Relaxed structures: MgF2

In MgF2, a fraction x of the Mg atoms was replaced by Zn. Every composition used one cell of 12 atoms with 4 of these sites, and the atoms and the lattice relaxed.

Mg3ZnF8 (Immm), relaxed in PBEsol (VASP):
{"group": "Immm", "cell": {"a": 6.153, "b": 6.568, "c": 6.586}, "sites": [["F", "4g", 0, 0.1934, 0], ["F", "4h", 0, 0.3039, 0.5], ["F", "8m", 0.2444, 0, 0.3011], ["Mg", "2c", 0, 0, 0.5], ["Mg", "4e", 0.2485, 0.5, 0.5], ["Zn", "2d", 0, 0.5, 0]]}

MgZnF4 (I41md), relaxed in PBE (ABINIT):
{"group": "I4_1md", "cell": {"a": 6.716, "c": 6.277}, "sites": [["F", "8b", 0, 0.1954, 0.505], ["F", "8b", 0, 0.1978, 0.995], ["Mg", "4a", 0, 0, 0.7515], ["Zn", "4a", 0, 0, 0.2485]]}
